Crystal record: Ca3Nb2TiO9 (P-3m1)

This crystal was built from Ba3Nb2TiO9 (P-3m1) by replacing Ba by Ca.

The geometry is from r2SCAN (500 eV cutoff) under symmetry constraints. Values from the hybrid HSE06, PBEsol and the machine-learned potential MACE-MPA-0 follow a separate relaxation.

Computing times, on virtual CPUs of a shared AMD EPYC server
Method | k-points | One run
r2SCAN | 6×6×5 | 31 s on 1 CPU
PBEsol | 6×6×5 | 20 s on 1 CPU
r2SCAN (second run) | 6×6×5 | 28 s on 1 CPU
HSE06 | 6×6×5 | 39 s on 6 CPUs
HISS | 6×6×5 | 49 s on 6 CPUs
MACE-MPA-0 | n/a | under 1 s on 1 CPU
PBEsol+DMFT (w2dynamics) | 8×8×6 | not given
One run is the wall time to compute the 15-atom cell from scratch, at fixed geometry with those k-points, plus any analysis of its bands, orbitals and charges, which differs between methods. DMFT's k-points and times are for primitive cells, which can have fewer atoms, and one run covers its bands and all the iterations of its loop.

A machine-learned potential finds that this structure, once disturbed, distorts and gains at least 51 meV per atom. HSE06 tends to make a metal's bands too wide and its moments too large, so a GGA is often nearer to measurement. The density of states is a broadened average over interpolated bands, and can be 20% or more from the value at the Fermi level itself.

The crystal is trigonal (P-3m1). Its primitive cell in extended XYZ format, in Å:
15
Lattice="5.5799 0 0 -2.79 4.8324 0 0 0 6.8627" pbc="T T T"
O 2.79 0 0
O -1.395 2.416 0
O 1.395 2.416 0
O -1.403 4.032 4.551
O 4.193 0.801 2.312
O 0 1.601 4.551
O 2.79 3.231 2.312
O 1.403 4.032 4.551
O 1.387 0.801 2.312
Ti 0 0 3.431
Nb 0 3.222 5.695
Nb 2.79 1.611 1.168
Ca 0 0 0
Ca 0 3.222 2.414
Ca 2.79 1.611 4.449

At 0 K, r2SCAN finds a vibration that is very soft or unstable.

Method | Formation energy (eV/atom) | Volume per atom (Å³) | Density of states within 0.4 eV of E_F (states/eV per atom) | Highest phonon at Γ (cm⁻¹)
r2SCAN | −3.125 | 12.34 | 0.22 | n/a
HSE06 | −2.931 | 12.22 | 0.18 | n/a
PBEsol | −2.954 | 12.21 | 0.21 | 792
MACE-MPA-0 | −2.948 | 12.74 | n/a | 726

It has no band gap in r2SCAN, and the states at the Fermi level are mainly Nb d and Ti d. It has none in HSE06 or HISS either. Dynamical mean-field theory (PBEsol+DMFT in w2dynamics; U = 3.1 eV and J = 0.48 eV on Nb d; U = 4.6 eV and J = 0.57 eV on Ti d; a static U of 8 eV on O p) describes the paramagnet at 600 K. Such results depend on U and J, and some true Mott insulators stay metals. The paramagnet is a Fermi liquid. It has a mass enhancement of 1.2 and no large unscreened d moment.